Crystal record: MgTi3Cu4 (R-3m)

MgTi3Cu4 was modelled from MgTi3Co4 (R-3m) by replacing Co by Fe, then replacing Fe by Cu.

We optimised the atoms and lattice with plane-wave r2SCAN in our DFT code, keeping the symmetry. We then ran PBEsol+SOC (VASP) on the result. For comparison we relaxed it with PBEsol (our DFT code).

Computing times, on virtual CPUs of a shared AMD EPYC server
Method | k-points | One run
r2SCAN (our DFT code) | 10×10×10 | 3.1 min on 2 CPUs
PBEsol (our DFT code) | 10×10×10 | 1.7 min on 1 CPU
PBEsol+SOC (VASP) | 10×10×10 | not given
rMS-RPBEl (VASP) | 10×10×10 | not given
r2SCAN (our DFT code, second run) | 10×10×10 | 2.2 min on 1 CPU
One run is the wall time to compute the 8-atom cell from scratch, at fixed geometry with those k-points, plus any analysis of its bands, orbitals and charges, which differs between methods.

r2SCAN tends to overstate a metal's moments. Bulk MgTi3Cu4 was computed with parallel spins. At its relaxed geometry under PBEsol, the lower of two antiparallel starts ends within 15 meV per magnetic atom, so the true order is left open. That test may not hold for r2SCAN, which finds much larger moments.

Property | Method and value
Formation energy (eV/atom) | r2SCAN gives −0.077, PBEsol gives −0.056
Spin moment per atom (μB) | r2SCAN gives 0.31, PBEsol gives 0.22, PBEsol+SOC gives 0.24
Volume per atom (Å³) | r2SCAN gives 14.43, PBEsol gives 14.16
Bulk modulus (GPa) | r2SCAN gives 122, PBEsol gives 126

It has no band gap in r2SCAN, and the states at the Fermi level are mainly Ti d. The force field EAM disagrees on the volume per atom, giving 15.48 Å³.

At 0 K, PBEsol finds no imaginary vibration at the zone centre, though the machine-learned potential SevenNet-0 finds it unstable, with imaginary vibration in a supercell of 32 atoms (down to 26i cm⁻¹).

The crystal is trigonal (R-3m). Its primitive cell in POSCAR format:
MgTi3Cu4
1.0
2.1651 3.7501 0
-2.1651 3.7501 0
0 -2.5 7.1089
Mg Ti Cu
1 3 4
Direct
0 0 0
0.5 0.5 0.5
0.2485 0.2485 0.7455
0.7515 0.7515 0.2545
0.1251 0.1251 0.3752
0.8749 0.8749 0.6248
0.3756 0.3756 0.1267
0.6244 0.6244 0.8733